Crystal record: Cd4ZnSe5 (I-4m2)

The starting structure is that of MgHg4Te5 (I-4m2), with Mg replaced by Zn and Hg replaced by Cd and Te replaced by Se.

Method
r2SCAN: meta-GGA DFT (VASP), gave the structure
PBEsol: plane-wave DFT (VASP), relaxed for itself
SevenNet-0: machine-learned potential, relaxed for itself
LDA: plane-wave DFT (Quantum ESPRESSO), relaxed for itself

Computing times, on virtual CPUs of a shared Intel Xeon server
Method | k-points | One run
r2SCAN (VASP) | 6×6×6 | not given
PBEsol (VASP) | 6×6×6 | not given
LDA (Quantum ESPRESSO) | 6×6×6 | 3.1 min on 8 CPUs
r2SCAN+rVV10 (VASP) | 6×6×6 | not given
HSE06 (VASP) | 3×3×3 | not given
SevenNet-0 | n/a | under 1 s on 1 CPU
One run is the wall time to compute the 10-atom cell from scratch, at fixed geometry with those k-points, plus any analysis of its bands, orbitals and charges, which differs between methods.

Structure
{"space_group": "I-4m2 (No. 119)", "abc_angstrom": [4.257, 4.257, 30.441], "angles": [90, 90, 90], "sites": [["Zn", "2b", 0, 0, 0.5], ["Se", "2c", 0, 0.5, 0.25], ["Se", "4f", 0.5, 0, 0.1464], ["Se", "4f", 0, 0.5, 0.0427], ["Cd", "4e", 0, 0, 0.0946], ["Cd", "4e", 0, 0, 0.3018]]}

Zn has 4 Se at 2.49 Å; Cd has 4 Se at 2.65 Å.

Stability
At 0 K, PBEsol finds no imaginary vibration at the zone centre.

Properties
Formation energy (eV/atom): r2SCAN gives −0.761, PBEsol gives −0.571, SevenNet-0 gives −0.642, LDA gives −0.546
Bulk modulus (GPa): PBEsol gives 54, SevenNet-0 gives 47
Shear modulus (GPa): PBEsol gives 17, SevenNet-0 gives 14

Experiment
A sample of this composition has been made, with a cell that fits P63mc (Kissinger et al., 2011).